Relaxed structures: HfSn3S8

In HfSn3S8, one Sn atom in 6 (site 3 of 3) was replaced by Sb or Bi. All runs used one cell of 24 atoms, in which the atoms and the lattice relaxed.

HfSn3S8 (started in Cm), relaxed in PBE+D3(BJ) (doubtful: it relaxed to a cell whose proportions differ from the given one's by over 8%):
24
Lattice="0.0004 -7.2997 0.0001 1.5608 3.6498 -6.1725 12.0667 -1.8255 -0.114" pbc="T T T"
S 10.305 -5.475 -4.982
S 10.305 -1.825 -4.982
S 7.18 -3.65 -4.67
S 7.18 -0.001 -4.67
S 4.118 -1.825 -4.365
S 4.118 1.825 -4.365
Hf 2.462 -3.65 -3.743
Hf 2.462 0 -3.743
Sn 8.357 -5.475 -3.283
Sn 8.357 -1.825 -3.283
S 0.792 -1.825 -3.131
S 0.792 1.825 -3.131
S 9.525 -7.3 -1.885
S 9.525 -3.65 -1.885
S 6.393 -5.475 -1.592
S 6.393 -1.826 -1.592
S 3.351 -3.65 -1.316
S 3.351 0 -1.316
Sn 1.669 -5.475 -0.666
Sn 1.669 -1.825 -0.666
Sn 7.567 -7.3 -0.196
Sn 7.567 -3.65 -0.196
S 12.062 -5.475 -0.116
S 12.062 -1.825 -0.116

Sb substituting for Sn (site 3 of 3) in HfSn3S8 (Cm), 1 in 6, spin-polarized, relaxed in r2SCAN+D3(BJ):
24
Lattice="-0.0007 -7.2964 0 1.5792 3.6483 -6.1826 12.2892 -1.823 -0.0923" pbc="T T T"
S 1.612 -3.646 -6.152
S 1.613 0.001 -6.151
S 10.454 -5.496 -4.965
S 10.455 -1.801 -4.966
S 7.32 -3.649 -4.652
S 7.354 0 -4.675
S 4.154 -1.824 -4.381
S 4.153 1.826 -4.384
Hf 2.504 -3.647 -3.735
Hf 2.507 0.001 -3.735
Sn 8.5 -5.472 -3.285
Sn 8.501 -1.825 -3.285
S 0.843 -5.471 -3.101
S 0.841 -1.822 -3.103
S 9.676 -7.296 -1.912
S 9.644 -3.648 -1.891
S 6.537 -5.446 -1.614
S 6.537 -1.851 -1.614
S 3.373 -3.647 -1.32
S 3.372 0.001 -1.319
Sn 1.698 -5.471 -0.651
Sn 1.696 -1.823 -0.654
Sb 7.704 -7.297 -0.194
Sn 7.705 -3.649 -0.195

Sb substituting for Sn (site 3 of 3) in HfSn3S8 (Cm), 1 in 6, spin-polarized, relaxed in PBE+D3(BJ) (doubtful: it relaxed to a cell whose proportions differ from the given one's by over 8%):
24
Lattice="-0.0009 -7.296 0 1.5767 3.6482 -6.1905 12.0554 -1.8225 -0.1469" pbc="T T T"
S 13.619 -5.468 -6.308
S 13.62 -1.822 -6.307
S 10.323 -5.493 -5.003
S 10.324 -1.802 -5.004
S 7.155 -3.648 -4.694
S 7.188 0 -4.717
S 4.133 -1.824 -4.383
S 4.131 1.826 -4.386
Hf 2.473 -3.647 -3.745
Hf 2.48 0.001 -3.744
Sn 8.354 -5.471 -3.322
Sn 8.355 -1.824 -3.322
S 0.8 -1.822 -3.127
S 0.803 1.824 -3.125
S 9.546 -7.295 -1.941
S 9.515 -3.648 -1.921
S 6.371 -5.446 -1.655
S 6.371 -1.85 -1.655
S 3.362 -3.646 -1.334
S 3.361 0.001 -1.332
Sn 1.668 -5.47 -0.66
Sn 1.665 -1.823 -0.664
Sb 7.556 -7.296 -0.228
Sn 7.558 -3.648 -0.229

Bi substituting for Sn (site 3 of 3) in HfSn3S8 (Cm), 1 in 6, spin-polarized, relaxed in r2SCAN+D3(BJ):
24
Lattice="-0.0001 -7.3445 0.0001 1.5785 3.6724 -6.215 12.3167 -1.8359 -0.0855" pbc="T T T"
S 1.631 -3.668 -6.201
S 1.631 -0.001 -6.2
S 10.485 -5.597 -4.947
S 10.485 -1.751 -4.947
S 7.362 -0.001 -4.686
S 7.294 -3.674 -4.593
S 4.149 -1.835 -4.406
S 4.144 1.838 -4.417
Hf 2.508 -3.672 -3.76
Hf 2.51 0.003 -3.76
Sn 8.518 -5.51 -3.292
Sn 8.518 -1.837 -3.292
S 0.866 -5.507 -3.114
S 0.855 -1.834 -3.126
S 9.734 -7.346 -1.979
S 9.667 -3.674 -1.891
S 6.536 -5.418 -1.648
S 6.537 -1.929 -1.648
S 3.363 -3.667 -1.321
S 3.366 -0.002 -1.321
Sn 1.711 -5.507 -0.654
Sn 1.697 -1.835 -0.666
Bi 7.716 -7.346 -0.186
Sn 7.721 -3.674 -0.185

Bi substituting for Sn (site 3 of 3) in HfSn3S8 (Cm), 1 in 6, spin-polarized, relaxed in PBE+D3(BJ) (doubtful: it relaxed to a cell whose proportions differ from the given one's by over 8%):
24
Lattice="0.0002 -7.3407 0.0002 1.576 3.6704 -6.2243 12.0628 -1.8354 -0.1454" pbc="T T T"
S 1.577 -3.664 -6.204
S 1.577 -0.003 -6.201
S 10.343 -5.589 -4.995
S 10.343 -1.754 -4.995
S 7.187 -0.001 -4.735
S 7.117 -3.672 -4.645
S 4.127 -1.835 -4.402
S 4.118 1.838 -4.42
Hf 2.472 -3.671 -3.77
Hf 2.479 0.003 -3.768
Sn 8.362 -5.508 -3.337
Sn 8.362 -1.836 -3.337
S 0.807 -1.832 -3.15
S 0.822 1.835 -3.13
S 9.592 -7.342 -2.012
S 9.525 -3.672 -1.929
S 6.358 -5.417 -1.696
S 6.358 -1.927 -1.696
S 3.35 -3.664 -1.34
S 3.354 -0.003 -1.339
Sn 1.683 -5.503 -0.655
Sn 1.661 -1.834 -0.676
Bi 7.555 -7.342 -0.228
Sn 7.562 -3.672 -0.225
